Crystal record: PbMnSiO4 (Pnma)

The starting structure is that of CaMgGeO4 (Pnma), with Mg replaced by Mn, Ca replaced by Pb, and Ge replaced by Si.

VASP relaxed the atoms and the lattice in PBE+U, with PBE PAW potentials (O, Si, Mn_pv, Pb_d), a 520 eV cutoff, Gaussian smearing of 0.05 eV, U = 3.9 eV on Mn d and 2×3×5 k-points along the computed cell's own vectors. r2SCAN was run once at that geometry, with no U, from the same starting spins. The spins are collinear and spin–orbit coupling is left out, so no moment has an orbital part. An atom's moment is the part within a sphere round it, so the atoms' moments needn't add up to the cell's. In a test, such moments on V to Ni lay typically 0.2 to 0.4 μB from measured ordered moments. In a test, a search of spin orders like the one below ended with antiparallel spins for three in four known antiferromagnets, and with parallel ones for seven in eight ferromagnets.

Computing times, on virtual CPUs of a shared Intel Xeon server
Method | k-points | Work | Runs | Total CPU time
PBE+U (VASP) | 2×3×5 | 1 cell of 28 atoms, relaxed | 6 | 3.4 h
r2SCAN (VASP) | 2×3×5 | 1 cell of 28 atoms, fixed geometry | 1 | 66 min
A total includes any relaxation, mostly from another method's geometry, and further runs for band edges, spin states, other properties or references, whose cells and meshes can differ.

The PBE+U formation energy is against the pure elements, each relaxed by the same method but with no U on Mn. It includes the fitted corrections of Wang et al. (2021) that the Materials Project uses: −0.687 eV for each O and −1.668 eV for each Mn. In a test on known compounds, such values lay typically 0.05 eV per atom from measured enthalpies, and over 0.18 in one case of ten. It doesn't show whether the crystal is stable against other compounds.

Net spin moment of the 28-atom cell: PBE+U gives 0.00 μB, r2SCAN gives 0.00 μB
Formation energy: PBE+U gives −2.430 eV/atom
Volume: PBE+U gives 14.66 Å³ per atom

In PBE+U the state given has antiparallel spins that cancel, and a gap at the computed k-points. Its spins started with sizes of 5 μB on Mn. The crystal was first relaxed from a start with parallel spins, and two other patterns of signs were then tried at that geometry. The lower lay 2 meV per atom of Mn below the first state, so it was relaxed in its turn and is the one given. The first had parallel spins, with a net moment of 20.00 μB for this cell. So small a difference leaves the true order open. The relaxation kept the symmetry of the atoms and their starting spins. Any distortions of under 0.02 Å were then averaged out.

The crystal is orthorhombic (Pnma). Its 28-atom cell in fractional coordinates:
a, b, c = 11.803, 6.955, 4.999 Å; α, β, γ = 90°, 90°, 90°
O 0.8592 0.44 0.2866
O 0.6408 0.56 0.7866
O 0.9487 0.75 0.7455
O 0.3592 0.06 0.2134
O 0.3592 0.44 0.2134
O 0.4375 0.25 0.7602
O 0.6408 0.94 0.7866
O 0.0625 0.75 0.2602
O 0.4487 0.75 0.7545
O 0.8592 0.06 0.2866
O 0.1408 0.56 0.7134
O 0.5625 0.75 0.2398
O 0.9375 0.25 0.7398
O 0.1408 0.94 0.7134
O 0.0513 0.25 0.2545
O 0.5513 0.25 0.2455
Si 0.4252 0.25 0.0855
Si 0.9252 0.25 0.4145
Si 0.0748 0.75 0.5855
Si 0.5748 0.75 0.9145
Mn 0 0.5 0
Mn 0.5 0 0.5
Mn 0.5 0.5 0.5
Mn 0 0 0
Pb 0.2197 0.25 0.5302
Pb 0.7197 0.25 0.9698
Pb 0.7803 0.75 0.4698
Pb 0.2803 0.75 0.0302

Spin moments in μB, in the same order of atoms:
PBE+U: 0.01 −0.01 0.00 0.01 −0.01 0.00 0.01 0.00 0.00 −0.01 0.01 0.00 0.00 −0.01 0.00 0.00 0.00 0.00 0.00 0.00 4.63 4.63 −4.63 −4.63 0.00 0.00 0.00 0.00
r2SCAN: 0.02 −0.02 0.00 0.02 −0.02 0.00 0.02 0.00 0.00 −0.02 0.02 0.00 0.00 −0.02 0.00 0.00 0.00 0.00 0.00 0.00 4.56 4.56 −4.56 −4.56 0.00 0.00 0.00 0.00